Relaxed structures: InAlN2

Films of InAlN2 with (11-20) faces were cut to different thicknesses. Each has the bulk's composition, and bare surfaces. Indices refer to the conventional cell of the ordered crystal (P3m1). The in-plane lattice was held at the bulk's, and all atoms relaxed.

The (11-20) surface of InAlN2 (P3m1), 5.0 Å film, relaxed in PBEsol (GPAW):
24
Lattice="10.848 0 0 0 5.743 0 0 0 16.3153" pbc="T T F"
N 0.692 2.757 6.276
N 3.697 4.879 6.356
In 2.743 3.053 6.484
In 10.635 4.612 6.521
N 8.581 4.758 6.623
N 6.131 2.904 6.655
Al 7.91 3.067 6.813
Al 5.441 4.594 6.767
In 2.881 0.011 8.158
N 6.097 0.028 8.158
Al 8.038 0.022 8.158
In 0.004 1.905 8.158
Al 5.506 1.906 8.158
N 8.633 1.889 8.158
N 3.599 1.986 8.158
N 0.723 5.665 8.158
Al 7.91 3.067 9.503
Al 5.441 4.594 9.548
N 6.131 2.904 9.661
N 8.581 4.758 9.692
In 2.743 3.053 9.832
In 10.635 4.612 9.794
N 0.692 2.757 10.039
N 3.697 4.879 9.96

The (11-20) surface of InAlN2 (P3m1), 6.6 Å film, relaxed in PBEsol (GPAW):
32
Lattice="10.848 0 0 0 5.743 0 0 0 17.973" pbc="T T F"
N 0.701 2.761 6.219
N 3.703 4.861 6.318
In 2.75 3.038 6.481
In 10.64 4.603 6.516
N 6.133 2.935 6.739
N 8.601 4.741 6.685
Al 7.898 3.084 6.939
Al 5.417 4.6 6.854
In 2.837 0.012 8.035
In 10.793 1.907 8.039
Al 8.023 0.028 8.132
Al 5.499 1.896 8.139
N 3.604 1.97 8.117
N 0.698 5.681 8.1
N 6.091 0.026 8.18
N 8.603 1.887 8.196
N 6.091 2.897 9.793
Al 8.023 2.899 9.841
Al 5.499 4.768 9.834
N 8.603 4.759 9.777
N 0.698 2.81 9.873
In 2.837 2.884 9.938
N 3.604 4.842 9.856
In 10.793 4.778 9.934
Al 7.898 0.212 11.034
Al 5.417 1.728 11.119
N 6.133 0.064 11.234
N 8.601 1.87 11.288
In 2.75 0.166 11.492
In 10.64 1.731 11.457
N 3.703 1.99 11.655
N 0.701 5.632 11.754

The (11-20) surface of InAlN2 (P3m1), 8.3 Å film, relaxed in PBEsol (GPAW):
40
Lattice="10.848 0 0 0 5.743 0 0 0 19.6307" pbc="T T F"
N 0.701 2.767 6.17
N 3.727 4.865 6.293
In 2.755 3.049 6.423
In 10.627 4.603 6.465
N 8.598 4.743 6.734
N 6.137 2.931 6.773
Al 5.426 4.599 6.873
Al 7.898 3.082 6.972
In 2.845 0.001 8.018
In 10.8 1.915 8.006
N 0.701 5.689 8.041
N 3.599 1.962 8.06
N 6.086 0.031 8.223
Al 8.013 0.02 8.203
Al 5.493 1.903 8.188
N 8.609 1.878 8.232
N 0.661 2.826 9.815
In 2.809 2.882 9.815
N 6.073 2.855 9.815
Al 8.006 2.865 9.815
N 3.625 4.838 9.815
Al 5.523 4.776 9.815
N 8.527 4.776 9.815
In 10.722 4.797 9.815
N 6.086 0.031 11.408
Al 8.013 0.02 11.428
Al 5.493 1.903 11.442
N 8.609 1.878 11.399
In 2.845 0.001 11.613
In 10.8 1.915 11.625
N 3.599 1.962 11.571
N 0.701 5.689 11.59
Al 7.898 3.082 12.659
Al 5.426 4.599 12.758
N 6.137 2.931 12.858
N 8.598 4.743 12.897
In 2.755 3.049 13.208
In 10.627 4.603 13.166
N 3.727 4.865 13.338
N 0.701 2.767 13.46
